Computed properties of SbNbS4 (I-4)

The starting structure is that of GeS2 (I-42d), with Ge replaced by equal parts of Sb and Nb in one ordered arrangement.

VASP relaxed the cell in PBEsol, with PBE PAW potentials (S, Nb_sv, Sb), a 450 eV cutoff, Gaussian smearing of 0.02 eV. That geometry also served for the hybrid B3LYP (our DFT code). A copy was also relaxed with the machine-learned potential MACE-MPA-0.

Computing times, on virtual CPUs of a shared Intel Xeon (Granite Rapids) server
Method | k-points | One run
PBEsol (VASP) | 6×6×6 | not given
r2SCAN+D3(BJ) (our DFT code) | 6×6×6 | 37 s on 1 CPU
B3LYP (our DFT code) | 4×4×4 | 4.6 min on 1 CPU
MACE-MPA-0 | n/a | under 1 s on 1 CPU
One run is the wall time to compute the 6-atom cell from scratch, at fixed geometry with those k-points, plus any analysis of its bands, orbitals and charges, which differs between methods.

A machine-learned potential finds that this structure, once disturbed, distorts and gains at least 50 meV per atom. The B3LYP k-mesh misses a band edge, which was reached by a step of 0.10 eV along the PBEsol bands. The formation energy's elemental references include the S8 molecule. In PBEsol, the valence edge lies off the points of symmetry and was only roughly located, which at times puts the hole mass 10% or more off.

data_SbNbS4
_symmetry_space_group_name_H-M 'I-4'
_symmetry_Int_Tables_number 82
_cell_length_a 5.524
_cell_length_b 5.524
_cell_length_c 10.898
_cell_angle_alpha 90
_cell_angle_beta 90
_cell_angle_gamma 90
loop_
_atom_site_label
_atom_site_fract_x
_atom_site_fract_y
_atom_site_fract_z
S1 0.2144 0.2356 0.3683
Nb1 0 0.5 0.25
Sb1 0 0 0

At 0 K, PBEsol in our DFT code finds it unstable, with imaginary vibration at the zone centre (down to 40i cm⁻¹).

Property | Method and value
Band gap (eV) | PBEsol gives 0.53, B3LYP gives 1.28
Formation energy (eV/atom) | PBEsol gives −0.382, MACE-MPA-0 gives −0.409
Volume per atom (Å³) | PBEsol gives 27.71, MACE-MPA-0 gives 30.58
Harmonic-mean electron mass (m_e) | PBEsol gives 0.878
Harmonic-mean hole mass (m_e) | PBEsol gives 0.51

In PBEsol the gap is indirect; the valence edge is mainly S p; the conduction edge is mainly Nb d and Sb p. r2SCAN+D3(BJ) in our DFT code disagrees on the formation energy, giving −0.549 eV/atom.